Relaxed structures: W2Mo2P5As3

One point defect at a time was put into W2Mo2P5As3: P vacancy (next to 2 Mo, 1 P and 2 W); As vacancy (next to 2 Mo, 1 P and 1 W); Mo-on-W antisite (next to 3 As and 4 P). The perfect cell has 36 atoms. Its lattice was held, and the atoms relaxed.

A neutral P vacancy (next to 2 Mo, 1 P and 2 W) in W2Mo2P5As3 (Cm), 36-atom cell, relaxed in r2SCAN:
35
Lattice="-7.6563 -4.8205 0.0166 7.6563 -4.8205 -0.0166 0.8526 4.8205 7.6202" pbc="T T T"
P 2.491 -6.427 0.731
P -5.147 -4.828 0.778
P 2.51 -3.206 0.761
As 0.212 -6.427 1.013
As 0.235 -3.218 1.022
As 0.235 0.004 1.022
P 4.952 -4.736 1.828
P -2.705 -3.298 1.845
W -0.955 -4.836 2.568
W 6.701 -3.198 2.551
W -0.981 -1.607 2.572
Mo -4.204 -4.768 3.117
Mo 3.452 -3.266 3.101
Mo -4.126 -1.607 3.06
As 1.509 -1.607 3.404
As 1.506 -4.826 3.454
As -6.15 -3.208 3.47
As -1.044 -3.216 4.576
As 6.587 -1.607 4.56
As -1.044 0.003 4.576
P 4.343 -1.607 4.669
P -3.311 -3.22 4.777
P -3.311 0.007 4.777
P 1.555 -4.83 5.729
P 1.571 -1.607 5.68
P 1.555 1.616 5.729
Mo 3.351 -3.218 6.428
Mo 3.351 0.004 6.428
Mo -4.268 -1.607 6.469
W 0.052 -3.201 6.901
W 0.052 -0.013 6.901
W 0.049 3.214 6.912
P -1.775 -1.607 7.084
P 5.807 -0.002 7.247
P -1.85 1.608 7.264

A neutral P vacancy (next to 2 Mo, 1 P and 2 W) in W2Mo2P5As3 (Cm), 36-atom cell, relaxed in PBEsol:
35
Lattice="-7.6089 -4.7652 0.0021 7.6089 -4.7652 -0.0021 0.8617 4.7652 7.5758" pbc="T T T"
P 2.509 -6.354 0.742
P -5.073 -4.775 0.772
P 2.536 -3.167 0.77
As 0.224 -6.354 1.015
As 0.251 -3.185 1.02
As 0.251 0.008 1.02
P 4.913 -4.689 1.814
P -2.695 -3.253 1.816
W -0.967 -4.782 2.553
W 6.642 -3.16 2.551
W -0.98 -1.588 2.553
Mo -4.094 -1.588 3.036
Mo -4.165 -4.72 3.088
Mo 3.444 -3.222 3.086
As 1.489 -4.769 3.412
As -6.12 -3.173 3.415
As 1.496 -1.588 3.366
As -1.009 -3.178 4.561
As 6.581 -1.588 4.568
As -1.009 0.001 4.561
P -3.279 -3.181 4.748
P 4.33 -1.588 4.668
P -3.279 0.004 4.748
P 1.563 -1.588 5.648
P 1.553 -4.774 5.691
P 1.553 1.597 5.691
Mo 3.342 -3.18 6.395
Mo -4.24 -1.588 6.418
Mo 3.342 0.003 6.395
W 0.059 -3.166 6.868
W 0.059 -0.011 6.868
W 0.057 3.177 6.877
P -1.786 -1.588 7.044
P 5.759 -0.005 7.188
P -1.85 1.593 7.19

A neutral As vacancy (next to 2 Mo, 1 P and 1 W) in W2Mo2P5As3 (Cm), 36-atom cell, relaxed in r2SCAN:
35
Lattice="-7.6563 -4.8205 0.0166 7.6563 -4.8205 -0.0166 0.8526 4.8205 7.6202" pbc="T T T"
P 2.497 -6.427 0.739
P -5.174 -4.861 0.787
P 2.482 -3.173 0.77
As 0.243 -6.427 0.991
As 0.213 -3.189 1.012
As 0.213 -0.024 1.012
P -2.685 -6.427 1.83
P 4.936 -4.802 1.804
P -2.72 -3.232 1.821
W -0.96 -4.805 2.591
W 6.697 -3.229 2.574
W -1.083 -1.607 2.594
Mo -4.106 -4.798 3.082
Mo 3.55 -3.236 3.065
Mo -4.153 -1.607 3.074
As 1.519 -4.763 3.432
As -6.137 -3.271 3.449
As -1.017 -3.187 4.588
As 6.595 -1.607 4.574
As -1.017 -0.027 4.588
P -3.296 -3.205 4.79
P 4.327 -1.607 4.769
P -3.296 -0.008 4.79
P 1.599 -1.607 5.5
P 1.55 -4.808 5.718
P 1.55 1.594 5.718
Mo 3.35 -3.224 6.426
Mo -4.3 -1.607 6.437
Mo 3.35 0.01 6.426
W 0.072 -3.199 6.902
W 0.072 -0.015 6.902
W 0.043 3.214 6.908
P 5.805 0.02 7.236
P -1.843 -1.607 7.257
P -1.851 1.587 7.253

A neutral As vacancy (next to 2 Mo, 1 P and 1 W) in W2Mo2P5As3 (Cm), 36-atom cell, relaxed in PBEsol:
35
Lattice="-7.6089 -4.7652 0.0021 7.6089 -4.7652 -0.0021 0.8617 4.7652 7.5758" pbc="T T T"
P 2.518 -6.354 0.75
P -5.107 -4.804 0.781
P 2.502 -3.138 0.779
As 0.256 -6.354 0.991
As 0.227 -3.151 1.016
As 0.227 -0.025 1.016
P -2.682 -6.354 1.809
P 4.892 -4.742 1.793
P -2.717 -3.2 1.796
W -0.964 -4.753 2.574
W 6.645 -3.189 2.572
W -1.085 -1.588 2.571
Mo -4.087 -4.75 3.066
Mo 3.522 -3.192 3.064
Mo -4.124 -1.588 3.05
As 1.501 -4.71 3.395
As -6.108 -3.232 3.397
As -0.974 -3.144 4.567
As 6.584 -1.588 4.574
As -0.974 -0.033 4.567
P -3.259 -3.172 4.758
P 4.317 -1.588 4.76
P -3.259 -0.005 4.758
P 1.596 -1.588 5.449
P 1.551 -4.754 5.685
P 1.551 1.578 5.685
Mo 3.341 -3.187 6.397
Mo -4.263 -1.588 6.39
Mo 3.341 0.01 6.397
W 0.082 -3.161 6.868
W 0.082 -0.015 6.868
W 0.053 3.177 6.876
P -1.843 -1.588 7.189
P 5.76 0.023 7.179
P -1.849 1.565 7.181

A neutral Mo-on-W antisite (next to 3 As and 4 P) in W2Mo2P5As3 (Cm), 36-atom cell, relaxed in r2SCAN:
36
Lattice="-7.6563 -4.8205 0.0166 7.6563 -4.8205 -0.0166 0.8526 4.8205 7.6202" pbc="T T T"
P 2.491 -6.428 0.74
P 2.494 -3.214 0.741
P -5.165 -4.82 0.757
As 0.228 -6.428 0.986
As 0.232 -3.214 0.986
As 0.228 0.001 0.986
P -2.666 -6.431 1.821
P 4.99 -4.817 1.805
P -2.668 -3.214 1.821
W -0.957 -4.82 2.582
W 6.699 -3.214 2.57
W -0.957 -1.607 2.582
Mo -4.149 -4.82 3.072
Mo 3.507 -3.214 3.057
Mo -4.149 -1.607 3.072
As 1.516 -4.821 3.427
As -6.14 -3.214 3.443
As 1.516 -1.606 3.427
As -1.051 -3.214 4.59
As 6.602 -1.604 4.575
As -1.055 -0.003 4.592
P -3.306 -3.214 4.786
P 4.349 -1.606 4.769
P -3.308 -0.001 4.786
P 1.55 -4.823 5.709
P 1.55 -1.604 5.709
P 1.543 1.607 5.706
Mo 3.352 -3.214 6.421
Mo -4.305 -1.607 6.44
Mo 3.352 0 6.423
Mo 0.047 -3.214 6.898
W 0.047 -0.004 6.899
W 0.047 3.218 6.899
P 5.792 -0.001 7.235
P -1.864 -1.606 7.252
P -1.863 1.607 7.251

A neutral Mo-on-W antisite (next to 3 As and 4 P) in W2Mo2P5As3 (Cm), 36-atom cell, relaxed in PBEsol:
36
Lattice="-7.6089 -4.7652 0.0021 7.6089 -4.7652 -0.0021 0.8617 4.7652 7.5758" pbc="T T T"
P 2.513 -6.354 0.752
P -5.096 -4.765 0.754
P 2.516 -3.177 0.753
As 0.243 -6.357 0.984
As 0.247 -3.177 0.986
As 0.243 0.003 0.984
P -2.657 -6.356 1.797
P 4.951 -4.762 1.795
P -2.659 -3.177 1.798
W -0.955 -4.765 2.567
W 6.655 -3.177 2.568
W -0.955 -1.588 2.567
Mo -4.118 -4.765 3.048
Mo 3.491 -3.177 3.048
Mo -4.118 -1.589 3.048
As 1.499 -4.766 3.389
As -6.109 -3.177 3.391
As 1.499 -1.588 3.389
As -1.015 -3.177 4.577
As 6.589 -1.586 4.575
As -1.02 -0.003 4.577
P -3.274 -3.177 4.757
P 4.332 -1.588 4.755
P -3.277 -0.001 4.757
P 1.546 -4.765 5.674
P 1.546 -1.589 5.674
P 1.541 1.588 5.672
Mo 3.338 -3.177 6.393
Mo -4.27 -1.589 6.396
Mo 3.339 0 6.394
Mo 0.055 -3.177 6.863
W 0.054 -0.004 6.865
W 0.054 3.181 6.865
P -1.862 -1.59 7.182
P 5.747 0.001 7.18
P -1.862 1.588 7.182
